Relaxed structures: Cu2O

In Cu2O, one O atom in 8 was replaced by N, F or P. All runs used one cell of 24 atoms, in which the atoms and the lattice relaxed.

N substituting for O in Cu2O (Pn-3m), 1 in 8, relaxed in PBEsol (VASP):
{"group": "I-43m", "cell": {"a": 8.451}, "sites": [["Cu", "8c", 0.1224, 0.1224, 0.1224], ["Cu", "24g", 0.1249, 0.1249, 0.626], ["N", "2a", 0, 0, 0], ["O", "6b", 0, 0, 0.5], ["O", "8c", 0.2488, 0.2488, 0.2488]]}

F substituting for O in Cu2O (Pn-3m), 1 in 8, relaxed in PBEsol (VASP):
{"group": "I-43m", "cell": {"a": 8.547}, "sites": [["Cu", "8c", 0.1349, 0.1349, 0.1349], ["Cu", "24g", 0.1145, 0.1145, 0.64], ["F", "2a", 0, 0, 0], ["O", "6b", 0, 0, 0.5], ["O", "8c", 0.2394, 0.2394, 0.7606]]}

P substituting for O in Cu2O (Pn-3m), 1 in 8, spin-polarized, relaxed in PBEsol (VASP):
{"group": "I-43m", "cell": {"a": 8.624}, "sites": [["Cu", "8c", 0.1424, 0.1424, 0.1424], ["Cu", "24g", 0.114, 0.114, 0.6382], ["O", "6b", 0, 0, 0.5], ["O", "8c", 0.2331, 0.2331, 0.7669], ["P", "2a", 0, 0, 0]]}
